Trigonal GeScGa3Te7 from first principles

GeScGa3Te7 was modelled from GeBiSb3Te7 (P3m1; itself made from GeSb4Te7 by substitution) by replacing Sb by Ga, then replacing Bi by Sc.

We optimised the atoms and lattice with plane-wave r2SCAN+rVV10 in our DFT code, keeping the symmetry. We then ran rev-vdW-DF2 (VASP) on the result. For comparison we relaxed it with rVV10 (our DFT code).

Computing times, on virtual CPUs of a shared Intel Xeon (Granite Rapids) server
Method | k-points | One run
r2SCAN+rVV10 (our DFT code) | 9×9×2 | 2.4 min on 4 CPUs
r2SCAN+rVV10 (VASP) | 9×9×2 | not given
rVV10 (our DFT code) | 9×9×2 | 4.6 min on 1 CPU
rev-vdW-DF2 (VASP) | 9×9×2 | not given
One run is the wall time to compute the 12-atom cell from scratch, at fixed geometry with those k-points, plus any analysis of its bands, orbitals and charges, which differs between methods.

A machine-learned potential finds that this structure, once disturbed, distorts and gains at least 38 meV per atom. The density of states is a broadened average over interpolated bands, and can be 20% or more from the value at the Fermi level itself.

The crystal is trigonal (P3m1). Its primitive cell in POSCAR format:
GeScGa3Te7
1.0
-2.0249 3.5073 0
-2.0249 -3.5073 0
0 0 23.4246
Ge Ga Te Sc
1 3 7 1
Direct
0 0 0.5009
0.6667 0.3333 0.657
0.6667 0.3333 0.913
0.3333 0.6667 0.3438
0.6667 0.3333 0.1478
0.3333 0.6667 0.8555
0 0 0.2865
0.3333 0.6667 0.5734
0.6667 0.3333 0.4286
0 0 0.9985
0 0 0.7152
0.3333 0.6667 0.0798

Formation energy (eV/atom): r2SCAN+rVV10 gives −0.426, rVV10 gives −0.343
Volume per atom (Å³): r2SCAN+rVV10 gives 27.73, rVV10 gives 29.06
Density of states within 0.4 eV of E_F (states/eV per atom): r2SCAN+rVV10 gives 0.31, rVV10 gives 0.45, rev-vdW-DF2 gives 0.38

It has no band gap in r2SCAN+rVV10.